Tetragonal LaRhSi from first principles

LaRhSi was derived from CaRhSi (P4/nmm) by replacing Ca by La.

The geometry is from PBEsol (our DFT code, 420 eV cutoff) under symmetry constraints. Single-point runs followed with r2SCAN+SOC (VASP). Values from the machine-learned potential SevenNet-0 and r2SCAN (our DFT code) follow a separate relaxation.

Computing times, on virtual CPUs of a shared AMD EPYC server
Method | k-points | One run
PBEsol (our DFT code) | 10×10×6 | 38 s on 1 CPU
r2SCAN (our DFT code) | 10×10×6 | 42 s on 1 CPU
r2SCAN+SOC (VASP) | 10×10×6 | not given
HSE06 (our DFT code) | 8×8×5 | 71 s on 4 CPUs
SevenNet-0 | n/a | under 1 s on 1 CPU
One run is the wall time to compute the 6-atom cell from scratch, at fixed geometry with those k-points, plus any analysis of its bands, orbitals and charges, which differs between methods.

The density of states is a broadened average over interpolated bands, and can be 20% or more from the value at the Fermi level itself.

The crystal is tetragonal, P4/nmm (No. 129, origin choice 1), with a = 4.073 Å, c = 7.369 Å. Its sites are Si 2c (0, 1/2, 0.179); La 2c (1/2, 0, 0.328); Rh 2a (0, 0, 0).

Property | Method and value
Formation energy (eV/atom) | PBEsol gives −0.974, SevenNet-0 gives −0.973, r2SCAN gives −1.005
Volume per atom (Å³) | PBEsol gives 20.38, SevenNet-0 gives 21.19, r2SCAN gives 22.08
Bulk modulus (GPa) | PBEsol gives 68, SevenNet-0 gives 60, r2SCAN gives 49
Density of states at E_F (states/eV per atom) | PBEsol gives 0.83, r2SCAN+SOC gives 0.76, r2SCAN gives 0.24
Shear modulus (GPa) | PBEsol gives 38, SevenNet-0 gives 19, r2SCAN gives 36
Debye temperature from elasticity (K) | PBEsol gives 275, SevenNet-0 gives 200, r2SCAN gives 272
Highest phonon at Γ (cm⁻¹) | PBEsol gives 329, SevenNet-0 gives 299, r2SCAN gives 332

It has no band gap in PBEsol, and the states at the Fermi level are mainly La d and Rh d. PBEsol in the program GPAW has no result, as it didn't converge within the allowed steps.

At 0 K, PBEsol finds no imaginary vibration at the zone centre.